Relaxed structures: WMo4

In WMo4, every W atom was replaced by Nb or Ta. Each began in the structure of WMo4, and the atoms and the lattice relaxed within its symmetry.

WMo4 (R-3m), unstable to distortion according to a learned potential, relaxed in PBEsol (VASP):
{"group": "R-3m", "cell": {"a": 2.974, "c": 30.985}, "sites": [["Mo", "6c", 0, 0, 0.0994], ["Mo", "6c", 0, 0, 0.3003], ["W", "3b", 0, 0, 0.5]]}

TaMo4 (R-3m), unstable to distortion according to a learned potential, relaxed in PBEsol (VASP):
{"group": "R-3m", "cell": {"a": 3.004, "c": 31.088}, "sites": [["Mo", "6c", 0, 0, 0.0974], ["Mo", "6c", 0, 0, 0.3002], ["Ta", "3b", 0, 0, 0.5]]}
